Relaxed structures: La2ScGe2

In La2ScGe2, every Ge atom was replaced by Si, Ga or Sn. Each began in the structure of La2ScGe2, and the atoms and the lattice relaxed within its symmetry.

La2ScGe2 (Immm), relaxed in PBEsol (our DFT code):
{"group": "Immm", "cell": {"a": 4.314, "b": 6.125, "c": 9.595}, "sites": [["Ge", "4g", 0, 0.2822, 0], ["La", "4i", 0, 0, 0.2969], ["Sc", "2b", 0, 0.5, 0.5]]}

La2ScGe2 (Immm), relaxed in mBEEF (VASP):
{"group": "Immm", "cell": {"a": 4.364, "b": 6.177, "c": 9.716}, "sites": [["Ge", "4g", 0, 0.279, 0], ["La", "4i", 0, 0, 0.2996], ["Sc", "2b", 0, 0.5, 0.5]]}

La2ScGe2 (Immm), relaxed in r2SCAN+SOC (our DFT code):
{"group": "Immm", "cell": {"a": 4.364, "b": 6.181, "c": 9.809}, "sites": [["Ge", "4g", 0, 0.2825, 0], ["La", "4i", 0, 0, 0.2979], ["Sc", "2b", 0, 0.5, 0.5]]}

La2ScGe2 (Immm), relaxed in HSE06 (our DFT code):
{"group": "Immm", "cell": {"a": 4.372, "b": 6.19, "c": 9.76}, "sites": [["Ge", "4g", 0, 0.2811, 0], ["La", "4i", 0, 0, 0.2988], ["Sc", "2b", 0, 0.5, 0.5]]}

La2ScGe2 (Immm), relaxed in LDA (CP2K):
{"group": "Immm", "cell": {"a": 4.279, "b": 6.09, "c": 9.578}, "sites": [["Ge", "4g", 0, 0.2819, 0], ["La", "4i", 0, 0, 0.2963], ["Sc", "2b", 0, 0.5, 0.5]]}

La2ScSi2 (Immm), relaxed in PBEsol (our DFT code):
{"group": "Immm", "cell": {"a": 4.27, "b": 6.019, "c": 9.565}, "sites": [["La", "4i", 0, 0, 0.2943], ["Sc", "2b", 0, 0.5, 0.5], ["Si", "4g", 0, 0.2935, 0]]}

La2ScSi2 (Immm), relaxed in r2SCAN+SOC (our DFT code):
{"group": "Immm", "cell": {"a": 4.33, "b": 6.057, "c": 9.823}, "sites": [["La", "4i", 0, 0, 0.2959], ["Sc", "2b", 0, 0.5, 0.5], ["Si", "4g", 0, 0.2946, 0]]}

La2ScSi2 (Immm), relaxed in HSE06 (our DFT code):
{"group": "Immm", "cell": {"a": 4.332, "b": 6.055, "c": 9.76}, "sites": [["La", "4i", 0, 0, 0.297], ["Sc", "2b", 0, 0.5, 0.5], ["Si", "4g", 0, 0.2927, 0]]}

La2ScGa2 (Immm), relaxed in PBEsol (our DFT code):
{"group": "Immm", "cell": {"a": 4.595, "b": 6.538, "c": 8.509}, "sites": [["Ga", "4g", 0, 0.2722, 0], ["La", "4i", 0, 0, 0.3123], ["Sc", "2b", 0, 0.5, 0.5]]}

La2ScGa2 (Immm), relaxed in r2SCAN+SOC (our DFT code):
{"group": "Immm", "cell": {"a": 4.551, "b": 6.642, "c": 8.988}, "sites": [["Ga", "4g", 0, 0.255, 0], ["La", "4i", 0, 0, 0.3174], ["Sc", "2b", 0, 0.5, 0.5]]}

La2ScGa2 (Immm), relaxed in HSE06 (our DFT code):
{"group": "Immm", "cell": {"a": 4.599, "b": 6.59, "c": 9.001}, "sites": [["Ga", "4g", 0, 0.2601, 0], ["La", "4i", 0, 0, 0.3163], ["Sc", "2b", 0, 0.5, 0.5]]}

La2ScSn2 (Immm), relaxed in mBEEF (VASP):
{"group": "Immm", "cell": {"a": 4.649, "b": 6.572, "c": 9.894}, "sites": [["La", "4i", 0, 0, 0.2988], ["Sc", "2b", 0, 0.5, 0.5], ["Sn", "4g", 0, 0.2736, 0]]}

La2ScSn2 (Immm), relaxed in r2SCAN+SOC (our DFT code):
{"group": "Immm", "cell": {"a": 4.652, "b": 6.606, "c": 10.0}, "sites": [["La", "4i", 0, 0, 0.2981], ["Sc", "2b", 0, 0.5, 0.5], ["Sn", "4g", 0, 0.2725, 0]]}

La2ScSn2 (Immm), relaxed in LDA (CP2K):
{"group": "Immm", "cell": {"a": 4.553, "b": 6.493, "c": 9.754}, "sites": [["La", "4i", 0, 0, 0.2972], ["Sc", "2b", 0, 0.5, 0.5], ["Sn", "4g", 0, 0.2731, 0]]}

La2ScSn2 (Immm), held on the lattice of La2ScGe2, relaxed in r2SCAN (our DFT code):
{"group": "Immm", "cell": {"a": 4.364, "b": 6.18, "c": 9.814}, "sites": [["La", "4i", 0, 0, 0.2933], ["Sc", "2b", 0, 0.5, 0.5], ["Sn", "4g", 0, 0.276, 0]]}

La2ScSn2 (Immm), held on the lattice of La2ScGe2, relaxed in PBEsol (our DFT code):
{"group": "Immm", "cell": {"a": 4.314, "b": 6.124, "c": 9.596}, "sites": [["La", "4i", 0, 0, 0.2929], ["Sc", "2b", 0, 0.5, 0.5], ["Sn", "4g", 0, 0.2759, 0]]}

La2ScSn2 (Immm), held on the lattice of La2ScGe2, relaxed in r2SCAN+SOC (our DFT code):
{"group": "Immm", "cell": {"a": 4.364, "b": 6.181, "c": 9.808}, "sites": [["La", "4i", 0, 0, 0.2934], ["Sc", "2b", 0, 0.5, 0.5], ["Sn", "4g", 0, 0.2759, 0]]}

La2ScSn2 (Immm), held on the lattice of La2ScGe2, relaxed in HSE06 (our DFT code):
{"group": "Immm", "cell": {"a": 4.372, "b": 6.19, "c": 9.761}, "sites": [["La", "4i", 0, 0, 0.2944], ["Sc", "2b", 0, 0.5, 0.5], ["Sn", "4g", 0, 0.2755, 0]]}
